Relaxed structures: CClN

Hydrostatic pressure was applied to CClN. The atoms and the lattice relaxed at each pressure.

CClN (Pmmn), relaxed in rVV10 (Quantum ESPRESSO):
{"group": "Pmmn", "origin": 2, "cell": {"a": 3.753, "b": 5.387, "c": 5.624}, "sites": [["C", "2a", 0.25, 0.25, 0.4345], ["Cl", "2a", 0.25, 0.25, 0.145], ["N", "2a", 0.25, 0.25, 0.6429]]}

CClN (Pmmn), relaxed in r2SCAN+D3(BJ) (our DFT code):
{"group": "Pmmn", "origin": 2, "cell": {"a": 3.831, "b": 5.413, "c": 5.664}, "sites": [["C", "2a", 0.25, 0.25, 0.435], ["Cl", "2a", 0.25, 0.25, 0.1506], ["N", "2a", 0.25, 0.25, 0.6395]]}

CClN (Pmmn), relaxed in PBEsol+D3(BJ) (our DFT code):
{"group": "Pmmn", "origin": 2, "cell": {"a": 3.865, "b": 5.34, "c": 5.545}, "sites": [["C", "2a", 0.25, 0.25, 0.4354], ["Cl", "2a", 0.25, 0.25, 0.1443], ["N", "2a", 0.25, 0.25, 0.6457]]}

CClN (Pmmn), relaxed in LDA (CP2K):
{"group": "Pmmn", "origin": 2, "cell": {"a": 3.718, "b": 5.171, "c": 5.461}, "sites": [["C", "2a", 0.25, 0.25, 0.4335], ["Cl", "2a", 0.25, 0.25, 0.1392], ["N", "2a", 0.25, 0.25, 0.6469]]}

CClN (Pmmn), at 1.5 GPa, relaxed in HSE06+D3 (VASP):
{"group": "Pmmn", "origin": 2, "cell": {"a": 3.672, "b": 5.41, "c": 5.568}, "sites": [["C", "2a", 0.25, 0.25, 0.4343], ["Cl", "2a", 0.25, 0.25, 0.1467], ["N", "2a", 0.25, 0.25, 0.6419]]}

CClN (Pmmn), at 1.5 GPa, relaxed in rVV10 (Quantum ESPRESSO):
{"group": "Pmmn", "origin": 2, "cell": {"a": 3.562, "b": 5.211, "c": 5.553}, "sites": [["C", "2a", 0.25, 0.25, 0.435], ["Cl", "2a", 0.25, 0.25, 0.1424], ["N", "2a", 0.25, 0.25, 0.6459]]}

CClN (Pmmn), at 1.5 GPa, relaxed in r2SCAN+D3(BJ) (our DFT code):
{"group": "Pmmn", "origin": 2, "cell": {"a": 3.591, "b": 5.212, "c": 5.572}, "sites": [["C", "2a", 0.25, 0.25, 0.4358], ["Cl", "2a", 0.25, 0.25, 0.1472], ["N", "2a", 0.25, 0.25, 0.6436]]}

CClN (Pmmn), at 1.5 GPa, relaxed in PBEsol+D3(BJ) (our DFT code):
{"group": "Pmmn", "origin": 2, "cell": {"a": 3.567, "b": 5.118, "c": 5.468}, "sites": [["C", "2a", 0.25, 0.25, 0.4369], ["Cl", "2a", 0.25, 0.25, 0.1423], ["N", "2a", 0.25, 0.25, 0.65]]}

CClN (Pmmn), at 1.5 GPa, relaxed in LDA (CP2K):
{"group": "Pmmn", "origin": 2, "cell": {"a": 3.512, "b": 5.034, "c": 5.407}, "sites": [["C", "2a", 0.25, 0.25, 0.4354], ["Cl", "2a", 0.25, 0.25, 0.1387], ["N", "2a", 0.25, 0.25, 0.6509]]}

CClN (Pmmn), at 3 GPa, relaxed in HSE06+D3 (VASP):
{"group": "Pmmn", "origin": 2, "cell": {"a": 3.539, "b": 5.224, "c": 5.503}, "sites": [["C", "2a", 0.25, 0.25, 0.4346], ["Cl", "2a", 0.25, 0.25, 0.1442], ["N", "2a", 0.25, 0.25, 0.6446]]}

CClN (Pmmn), at 3 GPa, relaxed in rVV10 (Quantum ESPRESSO):
{"group": "Pmmn", "origin": 2, "cell": {"a": 3.46, "b": 5.093, "c": 5.503}, "sites": [["C", "2a", 0.25, 0.25, 0.4361], ["Cl", "2a", 0.25, 0.25, 0.1414], ["N", "2a", 0.25, 0.25, 0.6487]]}

CClN (Pmmn), at 3 GPa, relaxed in r2SCAN+D3(BJ) (our DFT code):
{"group": "Pmmn", "origin": 2, "cell": {"a": 3.474, "b": 5.086, "c": 5.511}, "sites": [["C", "2a", 0.25, 0.25, 0.4364], ["Cl", "2a", 0.25, 0.25, 0.1453], ["N", "2a", 0.25, 0.25, 0.6464]]}

CClN (Pmmn), at 3 GPa, relaxed in PBEsol+D3(BJ) (our DFT code):
{"group": "Pmmn", "origin": 2, "cell": {"a": 3.439, "b": 4.985, "c": 5.417}, "sites": [["C", "2a", 0.25, 0.25, 0.4378], ["Cl", "2a", 0.25, 0.25, 0.1409], ["N", "2a", 0.25, 0.25, 0.6528]]}

CClN (Pmmn), at 3 GPa, relaxed in LDA (CP2K):
{"group": "Pmmn", "origin": 2, "cell": {"a": 3.408, "b": 4.93, "c": 5.368}, "sites": [["C", "2a", 0.25, 0.25, 0.4363], ["Cl", "2a", 0.25, 0.25, 0.1378], ["N", "2a", 0.25, 0.25, 0.6533]]}

CClN (Pmmn), at 4.5 GPa, relaxed in HSE06+D3 (VASP):
{"group": "Pmmn", "origin": 2, "cell": {"a": 3.445, "b": 5.105, "c": 5.454}, "sites": [["C", "2a", 0.25, 0.25, 0.4351], ["Cl", "2a", 0.25, 0.25, 0.1427], ["N", "2a", 0.25, 0.25, 0.6469]]}

CClN (Pmmn), at 4.5 GPa, relaxed in rVV10 (Quantum ESPRESSO):
{"group": "Pmmn", "origin": 2, "cell": {"a": 3.388, "b": 5.003, "c": 5.463}, "sites": [["C", "2a", 0.25, 0.25, 0.4369], ["Cl", "2a", 0.25, 0.25, 0.1405], ["N", "2a", 0.25, 0.25, 0.651]]}

CClN (Pmmn), at 4.5 GPa, relaxed in r2SCAN+D3(BJ) (our DFT code):
{"group": "Pmmn", "origin": 2, "cell": {"a": 3.395, "b": 4.991, "c": 5.465}, "sites": [["C", "2a", 0.25, 0.25, 0.437], ["Cl", "2a", 0.25, 0.25, 0.1439], ["N", "2a", 0.25, 0.25, 0.6487]]}

CClN (Pmmn), at 4.5 GPa, relaxed in PBEsol+D3(BJ) (our DFT code):
{"group": "Pmmn", "origin": 2, "cell": {"a": 3.355, "b": 4.888, "c": 5.378}, "sites": [["C", "2a", 0.25, 0.25, 0.4384], ["Cl", "2a", 0.25, 0.25, 0.1399], ["N", "2a", 0.25, 0.25, 0.655]]}

CClN (Pmmn), at 4.5 GPa, relaxed in LDA (CP2K):
{"group": "Pmmn", "origin": 2, "cell": {"a": 3.336, "b": 4.85, "c": 5.334}, "sites": [["C", "2a", 0.25, 0.25, 0.4368], ["Cl", "2a", 0.25, 0.25, 0.1368], ["N", "2a", 0.25, 0.25, 0.655]]}
